Relaxed structures: Nb3B4

Biaxial strain was applied to Nb3B4 in the (100) plane. Positive strain is tensile. The atoms and the rest of the lattice relaxed, so that the only stress is the imposed one.

Nb3B4 (Immm), relaxed in LDA (our DFT code):
{"group": "Immm", "cell": {"a": 3.111, "b": 3.261, "c": 13.953}, "sites": [["B", "4i", 0, 0, 0.4357], ["B", "4j", 0, 0.5, 0.1321], ["Nb", "2a", 0, 0, 0], ["Nb", "4j", 0, 0.5, 0.3148]]}

Nb3B4 (Immm), relaxed in HSE12s (our DFT code):
{"group": "Immm", "cell": {"a": 3.131, "b": 3.285, "c": 13.997}, "sites": [["B", "4i", 0, 0, 0.4358], ["B", "4j", 0, 0.5, 0.1329], ["Nb", "2a", 0, 0, 0], ["Nb", "4j", 0, 0.5, 0.3151]]}

Nb3B4 (Immm), -1% biaxial strain in the (100) plane, relaxed in r2SCAN (our DFT code):
{"group": "Immm", "cell": {"a": 3.161, "b": 3.269, "c": 13.958}, "sites": [["B", "4i", 0, 0, 0.4359], ["B", "4j", 0, 0.5, 0.1326], ["Nb", "2a", 0, 0, 0], ["Nb", "4j", 0, 0.5, 0.3149]]}

Nb3B4 (Immm), -1% biaxial strain in the (100) plane, relaxed in PBEsol (VASP):
{"group": "Immm", "cell": {"a": 3.147, "b": 3.244, "c": 13.891}, "sites": [["B", "4i", 0, 0, 0.4357], ["B", "4j", 0, 0.5, 0.1328], ["Nb", "2a", 0, 0, 0], ["Nb", "4j", 0, 0.5, 0.3147]]}

Nb3B4 (Immm), -1% biaxial strain in the (100) plane, relaxed in LDA (our DFT code):
{"group": "Immm", "cell": {"a": 3.128, "b": 3.229, "c": 13.814}, "sites": [["B", "4i", 0, 0, 0.4358], ["B", "4j", 0, 0.5, 0.1324], ["Nb", "2a", 0, 0, 0], ["Nb", "4j", 0, 0.5, 0.3146]]}

Nb3B4 (Immm), -1% biaxial strain in the (100) plane, relaxed in HSE06 (our DFT code):
{"group": "Immm", "cell": {"a": 3.152, "b": 3.255, "c": 13.877}, "sites": [["B", "4i", 0, 0, 0.4359], ["B", "4j", 0, 0.5, 0.1332], ["Nb", "2a", 0, 0, 0], ["Nb", "4j", 0, 0.5, 0.3148]]}

Nb3B4 (Immm), -1% biaxial strain in the (100) plane, relaxed in HSE12s (our DFT code):
{"group": "Immm", "cell": {"a": 3.147, "b": 3.253, "c": 13.856}, "sites": [["B", "4i", 0, 0, 0.4359], ["B", "4j", 0, 0.5, 0.1332], ["Nb", "2a", 0, 0, 0], ["Nb", "4j", 0, 0.5, 0.3149]]}

Nb3B4 (Immm), +1% biaxial strain in the (100) plane, relaxed in r2SCAN (our DFT code):
{"group": "Immm", "cell": {"a": 3.129, "b": 3.335, "c": 14.24}, "sites": [["B", "4i", 0, 0, 0.4357], ["B", "4j", 0, 0.5, 0.1318], ["Nb", "2a", 0, 0, 0], ["Nb", "4j", 0, 0.5, 0.3153]]}

Nb3B4 (Immm), +1% biaxial strain in the (100) plane, relaxed in PBEsol (VASP):
{"group": "Immm", "cell": {"a": 3.115, "b": 3.309, "c": 14.172}, "sites": [["B", "4i", 0, 0, 0.4356], ["B", "4j", 0, 0.5, 0.1322], ["Nb", "2a", 0, 0, 0], ["Nb", "4j", 0, 0.5, 0.3151]]}

Nb3B4 (Immm), +1% biaxial strain in the (100) plane, relaxed in LDA (our DFT code):
{"group": "Immm", "cell": {"a": 3.095, "b": 3.294, "c": 14.093}, "sites": [["B", "4i", 0, 0, 0.4356], ["B", "4j", 0, 0.5, 0.1317], ["Nb", "2a", 0, 0, 0], ["Nb", "4j", 0, 0.5, 0.3151]]}

Nb3B4 (Immm), +1% biaxial strain in the (100) plane, relaxed in HSE06 (our DFT code):
{"group": "Immm", "cell": {"a": 3.12, "b": 3.321, "c": 14.158}, "sites": [["B", "4i", 0, 0, 0.4357], ["B", "4j", 0, 0.5, 0.1325], ["Nb", "2a", 0, 0, 0], ["Nb", "4j", 0, 0.5, 0.3152]]}

Nb3B4 (Immm), +1% biaxial strain in the (100) plane, relaxed in HSE12s (our DFT code):
{"group": "Immm", "cell": {"a": 3.115, "b": 3.318, "c": 14.136}, "sites": [["B", "4i", 0, 0, 0.4357], ["B", "4j", 0, 0.5, 0.1325], ["Nb", "2a", 0, 0, 0], ["Nb", "4j", 0, 0.5, 0.3153]]}

Nb3B4 (Immm), +2% biaxial strain in the (100) plane, relaxed in r2SCAN (our DFT code):
{"group": "Immm", "cell": {"a": 3.113, "b": 3.368, "c": 14.381}, "sites": [["B", "4i", 0, 0, 0.4355], ["B", "4j", 0, 0.5, 0.1313], ["Nb", "2a", 0, 0, 0], ["Nb", "4j", 0, 0.5, 0.3155]]}

Nb3B4 (Immm), +2% biaxial strain in the (100) plane, relaxed in PBEsol (VASP):
{"group": "Immm", "cell": {"a": 3.099, "b": 3.342, "c": 14.312}, "sites": [["B", "4i", 0, 0, 0.4355], ["B", "4j", 0, 0.5, 0.1318], ["Nb", "2a", 0, 0, 0], ["Nb", "4j", 0, 0.5, 0.3154]]}

Nb3B4 (Immm), +2% biaxial strain in the (100) plane, relaxed in LDA (our DFT code):
{"group": "Immm", "cell": {"a": 3.078, "b": 3.327, "c": 14.233}, "sites": [["B", "4i", 0, 0, 0.4355], ["B", "4j", 0, 0.5, 0.1313], ["Nb", "2a", 0, 0, 0], ["Nb", "4j", 0, 0.5, 0.3153]]}

Nb3B4 (Immm), +2% biaxial strain in the (100) plane, relaxed in HSE06 (our DFT code):
{"group": "Immm", "cell": {"a": 3.104, "b": 3.354, "c": 14.298}, "sites": [["B", "4i", 0, 0, 0.4355], ["B", "4j", 0, 0.5, 0.1321], ["Nb", "2a", 0, 0, 0], ["Nb", "4j", 0, 0.5, 0.3155]]}

Nb3B4 (Immm), +2% biaxial strain in the (100) plane, relaxed in HSE12s (our DFT code):
{"group": "Immm", "cell": {"a": 3.1, "b": 3.351, "c": 14.276}, "sites": [["B", "4i", 0, 0, 0.4355], ["B", "4j", 0, 0.5, 0.1321], ["Nb", "2a", 0, 0, 0], ["Nb", "4j", 0, 0.5, 0.3155]]}

Nb3B4 (Immm), +2% biaxial strain in the (100) plane, other dimensions held, relaxed in r2SCAN (our DFT code):
{"group": "Immm", "cell": {"a": 3.145, "b": 3.368, "c": 14.381}, "sites": [["B", "4i", 0, 0, 0.4356], ["B", "4j", 0, 0.5, 0.1315], ["Nb", "2a", 0, 0, 0], ["Nb", "4j", 0, 0.5, 0.3156]]}

Nb3B4 (Immm), +2% biaxial strain in the (100) plane, other dimensions held, relaxed in PBEsol (VASP):
{"group": "Immm", "cell": {"a": 3.131, "b": 3.342, "c": 14.312}, "sites": [["B", "4i", 0, 0, 0.4355], ["B", "4j", 0, 0.5, 0.1319], ["Nb", "2a", 0, 0, 0], ["Nb", "4j", 0, 0.5, 0.3154]]}

Nb3B4 (Immm), +2% biaxial strain in the (100) plane, other dimensions held, relaxed in LDA (our DFT code):
{"group": "Immm", "cell": {"a": 3.111, "b": 3.327, "c": 14.233}, "sites": [["B", "4i", 0, 0, 0.4355], ["B", "4j", 0, 0.5, 0.1315], ["Nb", "2a", 0, 0, 0], ["Nb", "4j", 0, 0.5, 0.3154]]}

Nb3B4 (Immm), +2% biaxial strain in the (100) plane, other dimensions held, relaxed in HSE06 (our DFT code):
{"group": "Immm", "cell": {"a": 3.135, "b": 3.354, "c": 14.298}, "sites": [["B", "4i", 0, 0, 0.4356], ["B", "4j", 0, 0.5, 0.1322], ["Nb", "2a", 0, 0, 0], ["Nb", "4j", 0, 0.5, 0.3155]]}

Nb3B4 (Immm), +2% biaxial strain in the (100) plane, other dimensions held, relaxed in HSE12s (our DFT code):
{"group": "Immm", "cell": {"a": 3.131, "b": 3.351, "c": 14.276}, "sites": [["B", "4i", 0, 0, 0.4356], ["B", "4j", 0, 0.5, 0.1322], ["Nb", "2a", 0, 0, 0], ["Nb", "4j", 0, 0.5, 0.3155]]}
